Relaxed structures: ZrMo2

A uniaxial stress strained ZrMo2 along [110]. Positive strain is tensile. The atoms and the rest of the lattice relaxed, so that the only stress is the imposed one.

ZrMo2 (Fd-3m), -1.6% uniaxial strain along [110], relaxed in r2SCAN (VASP):
{"group": "Imma", "cell": {"a": 5.286, "b": 5.397, "c": 7.65}, "sites": [["Mo", "4a", 0, 0, 0], ["Mo", "4d", 0.25, 0.25, 0.75], ["Zr", "4e", 0, 0.25, 0.3753]]}

ZrMo2 (Fd-3m), -1.6% uniaxial strain along [110], relaxed in PBEsol (VASP):
{"group": "Imma", "cell": {"a": 5.242, "b": 5.351, "c": 7.586}, "sites": [["Mo", "4a", 0, 0, 0], ["Mo", "4d", 0.25, 0.25, 0.75], ["Zr", "4e", 0, 0.25, 0.3753]]}

ZrMo2 (Fd-3m), -0.8% uniaxial strain along [110], relaxed in r2SCAN (VASP):
{"group": "Imma", "cell": {"a": 5.329, "b": 5.384, "c": 7.623}, "sites": [["Mo", "4a", 0, 0, 0], ["Mo", "4d", 0.25, 0.25, 0.75], ["Zr", "4e", 0, 0.25, 0.3752]]}

ZrMo2 (Fd-3m), -0.8% uniaxial strain along [110], relaxed in PBEsol (VASP):
{"group": "Imma", "cell": {"a": 5.284, "b": 5.339, "c": 7.56}, "sites": [["Mo", "4a", 0, 0, 0], ["Mo", "4d", 0.25, 0.25, 0.75], ["Zr", "4e", 0, 0.25, 0.3751]]}

ZrMo2 (Fd-3m), +0.8% uniaxial strain along [110], relaxed in r2SCAN (VASP):
{"group": "Imma", "cell": {"a": 5.36, "b": 5.415, "c": 7.572}, "sites": [["Mo", "4a", 0, 0, 0], ["Mo", "4d", 0.25, 0.25, 0.75], ["Zr", "4e", 0, 0.25, 0.3752]]}

ZrMo2 (Fd-3m), +0.8% uniaxial strain along [110], relaxed in PBEsol (VASP):
{"group": "Imma", "cell": {"a": 5.315, "b": 5.369, "c": 7.507}, "sites": [["Mo", "4a", 0, 0, 0], ["Mo", "4d", 0.25, 0.25, 0.75], ["Zr", "4e", 0, 0.25, 0.3751]]}

ZrMo2 (Fd-3m), +1.6% uniaxial strain along [110], relaxed in r2SCAN (VASP):
{"group": "Imma", "cell": {"a": 5.349, "b": 5.458, "c": 7.546}, "sites": [["Mo", "4a", 0, 0, 0], ["Mo", "4d", 0.25, 0.25, 0.75], ["Zr", "4e", 0, 0.25, 0.3753]]}

ZrMo2 (Fd-3m), +1.6% uniaxial strain along [110], relaxed in PBEsol (VASP):
{"group": "Imma", "cell": {"a": 5.304, "b": 5.412, "c": 7.482}, "sites": [["Mo", "4a", 0, 0, 0], ["Mo", "4d", 0.25, 0.25, 0.75], ["Zr", "4e", 0, 0.25, 0.3753]]}

ZrMo2 (Fd-3m), +1.6% uniaxial strain along [110], other dimensions held, relaxed in r2SCAN (VASP):
{"group": "Imma", "cell": {"a": 5.372, "b": 5.458, "c": 7.597}, "sites": [["Mo", "4a", 0, 0, 0], ["Mo", "4d", 0.25, 0.25, 0.75], ["Zr", "4e", 0, 0.25, 0.3753]]}

ZrMo2 (Fd-3m), +1.6% uniaxial strain along [110], other dimensions held, relaxed in PBEsol (VASP):
{"group": "Imma", "cell": {"a": 5.327, "b": 5.412, "c": 7.533}, "sites": [["Mo", "4a", 0, 0, 0], ["Mo", "4d", 0.25, 0.25, 0.75], ["Zr", "4e", 0, 0.25, 0.3752]]}
